BaFe2V2O8 (P1)

The starting structure is that of BaNi2V2O8 (R-3), with Ni replaced by Fe.

VASP relaxed the atoms and the lattice in PBE+U, with PBE PAW potentials (O, V_pv, Fe_pv, Ba_sv_GW), a 520 eV cutoff, Gaussian smearing of 0.05 eV, U = 3.25 eV on V d, U = 5.3 eV on Fe d and 5×5×5 k-points along the computed cell's own vectors. r2SCAN was run once at that geometry, with no U, from the same starting spins. The spins are collinear and spin–orbit coupling is left out, so no moment has an orbital part. An atom's moment is the part within a sphere round it, so the atoms' moments needn't add up to the cell's. In a test, such moments on V to Ni lay typically 0.2 to 0.4 μB from measured ordered moments. In a test, a search of spin orders like the one below ended with antiparallel spins for three in four known antiferromagnets, and with parallel ones for seven in eight ferromagnets.

Computing times, on virtual CPUs of a shared Intel Xeon server
Method | k-points | Work | Runs | Total CPU time
PBE+U (VASP) | 5×5×5 | 1 cell of 13 atoms, relaxed | 17 | 19 h
r2SCAN (VASP) | 5×5×5 | 1 cell of 13 atoms, fixed geometry | 1 | 84 min
A total includes any relaxation, mostly from another method's geometry, and further runs for band edges, spin states, other properties or references, whose cells and meshes can differ.

The PBE+U formation energy is against the pure elements, each relaxed by the same method but with no U on V or Fe. It includes the fitted corrections of Wang et al. (2021) that the Materials Project uses: −0.687 eV for each O, −1.700 eV for each V and −2.256 eV for each Fe. In a test on known compounds, such values lay typically 0.05 eV per atom from measured enthalpies, and over 0.18 in one case of ten. It doesn't show whether the crystal is stable against other compounds.

The crystal is triclinic, P1 (No. 1), with a = 5.177 Å, b = 5.182 Å, c = 8.220 Å, α = 72.1°, β = 71.9°, γ = 60.1°. These and the sites are of the conventional cell, and the computed one has 13 atoms.

Element | Site | Position | Spin moment in PBE+U (μB) | Spin moment in r2SCAN (μB)
O | 1a | 0.3464, 0.3397, 0.9527 | 0.00 | 0.00
O | 1a | 0.6450, 0.6443, 0.0509 | 0.00 | 0.00
O | 1a | 0.7755, 0.4285, 0.6689 | 0.02 | 0.06
O | 1a | 0.1311, 0.7782, 0.6672 | 0.02 | 0.06
O | 1a | 0.4330, 0.1251, 0.6568 | 0.02 | 0.07
O | 1a | 0.2133, 0.5765, 0.3425 | 0.02 | 0.07
O | 1a | 0.8725, 0.2249, 0.3396 | 0.02 | 0.07
O | 1a | 0.5715, 0.8733, 0.3355 | 0.02 | 0.05
V | 1a | 0.4219, 0.4191, 0.7322 | 0.12 | 0.06
V | 1a | 0.5735, 0.5776, 0.2714 | 0.12 | 0.07
Fe | 1a | 0.8304, 0.8265, 0.5157 | 3.73 | 3.66
Fe | 1a | 0.1652, 0.1714, 0.4877 | 3.73 | 3.66
Ba | 1a | 0.9932, 0.9996, 0.0018 | 0.00 | 0.00

Property | Method and value
Net spin moment of the 13-atom cell | PBE+U gives 8.00 μB, r2SCAN gives 8.00 μB
Formation energy | PBE+U gives −2.379 eV/atom
Volume | PBE+U gives 13.73 Å³ per atom

In PBE+U the state given has parallel spins, and a gap at the computed k-points. Its spins started with sizes of 3 μB on V and 5 μB on Fe. The crystal was first relaxed from a start with parallel spins, and two other patterns of signs were then tried at that geometry. The first state was taken further. The nearest other had antiparallel spins that cancel, and lay within 1 meV per atom of Fe of it, above or below. So small a difference leaves the true order open. While the symmetry was kept, the lowest of these states had partly filled d levels and no gap. So it was relaxed again with no symmetry, which lets the d orbitals fill otherwise. That lowered it by 128 meV per atom, and gave the structure and values here. The orders weren't compared again. Any distortions of under 0.02 Å were then averaged out. The crystal started in the space group R-3 and ended in P1. That change may belong to this one state at 0 K, and need not be seen in a sample.